Relaxed structures: Ni2Cu3

Films of Ni2Cu3 with (10-11) faces were cut to different thicknesses. Each has the bulk's composition, and bare surfaces. Indices refer to the conventional cell of the ordered crystal (R-3m). On the cubic axes of the simpler crystal in which Ni and Cu aren't told apart, (10-11) is of the type {733}. The in-plane lattice was held at the bulk's, and all atoms relaxed.

Ni2Cu3 (R-3m), relaxed in PBE:
{"group": "R-3m", "cell": {"a": 2.523, "c": 31.095}, "sites": [["Cu", "3b", 0, 0, 0.5], ["Cu", "6c", 0, 0, 0.2993], ["Ni", "6c", 0, 0, 0.1003]]}

The (10-11) surface of Ni2Cu3 (R-3m), 4.4 Å film, spin-polarized, relaxed in PBE:
10
Lattice="2.5228 0 0 -1.2614 10.3907 0 0 0 16.9238" pbc="T T F"
Cu 0 9.562 6.785
Ni 0 3.305 7.26
Cu 1.261 5.36 7.394
Ni 0 7.4 7.744
Cu 0 0.97 7.909
Cu 1.261 9.114 9.015
Ni 1.261 2.684 9.18
Cu 0 4.724 9.529
Ni 1.261 6.779 9.664
Cu 1.261 0.521 10.139

The (10-11) surface of Ni2Cu3 (R-3m), 6.5 Å film, spin-polarized, relaxed in PBE:
15
Lattice="2.5228 0 0 -1.2614 10.3907 0 0 0 19.1043" pbc="T T F"
Ni 0 3.197 6.724
Cu 0 9.284 6.984
Cu 1.261 5.201 7.354
Cu 0 0.946 7.726
Ni 0 7.148 8.239
Ni 1.261 2.929 8.741
Cu 1.261 9.143 9.119
Cu 0 4.965 9.552
Cu 1.261 0.788 9.985
Ni 1.261 7.002 10.364
Ni 0 2.783 10.865
Cu 0 8.985 11.378
Cu 1.261 4.729 11.75
Cu 0 0.646 12.121
Ni 0 6.734 12.381

The (10-11) surface of Ni2Cu3 (R-3m), 8.7 Å film, spin-polarized, relaxed in PBE:
20
Lattice="2.5228 0 0 -1.2614 10.3907 0 0 0 21.2848" pbc="T T F"
Ni 0 3.201 6.717
Cu 0 9.265 6.979
Cu 1.261 5.206 7.349
Cu 0 0.941 7.709
Ni 0 7.141 8.269
Ni 1.261 2.917 8.727
Cu 1.261 9.14 9.108
Cu 0 4.955 9.541
Cu 1.261 0.794 9.982
Ni 1.261 6.974 10.4
Ni 0 2.803 10.885
Cu 0 8.983 11.303
Cu 1.261 4.822 11.744
Cu 0 0.637 12.176
Ni 0 6.86 12.558
Ni 1.261 2.636 13.016
Cu 1.261 8.836 13.576
Cu 0 4.571 13.936
Cu 1.261 0.512 14.306
Ni 1.261 6.576 14.568
